Relaxed structures: AgF

Films of AgF with (001) faces were cut to different thicknesses. Each has the bulk's composition, and bare surfaces. The in-plane lattice was held at the bulk's, and all atoms relaxed.

The (001) surface of AgF (Fm-3m), 4.9 Å film, relaxed in PBEsol (GPAW):
4
Lattice="3.4567 0 0 0 3.4567 0 0 0 15.4405" pbc="T T F"
F 0 0 6.36
Ag 1.728 1.728 6.631
Ag 0 0 8.809
F 1.728 1.728 9.081

The (001) surface of AgF (Fm-3m), 7.3 Å film, relaxed in PBEsol (GPAW):
6
Lattice="3.4567 0 0 0 3.4567 0 0 0 17.8809" pbc="T T F"
F 0 0 6.426
Ag 1.728 1.728 6.512
Ag 0 0 8.94
F 1.728 1.728 8.94
Ag 1.728 1.728 11.369
F 0 0 11.455

The (001) surface of AgF (Fm-3m), 9.8 Å film, relaxed in PBEsol (GPAW):
8
Lattice="3.4567 0 0 0 3.4567 0 0 0 20.3214" pbc="T T F"
F 0 0 6.395
Ag 1.728 1.728 6.968
Ag 0 0 8.685
F 1.728 1.728 9.373
F 0 0 10.949
Ag 1.728 1.728 11.637
Ag 0 0 13.353
F 1.728 1.728 13.926

The (001) surface of AgF (Fm-3m), 12.2 Å film, relaxed in PBEsol (GPAW):
10
Lattice="3.4567 0 0 0 3.4567 0 0 0 22.7618" pbc="T T F"
F 0 0 6.382
Ag 1.728 1.728 6.529
Ag 0 0 8.87
F 1.728 1.728 8.973
F 0 0 11.381
Ag 1.728 1.728 11.381
F 1.728 1.728 13.789
Ag 0 0 13.892
Ag 1.728 1.728 16.233
F 0 0 16.38
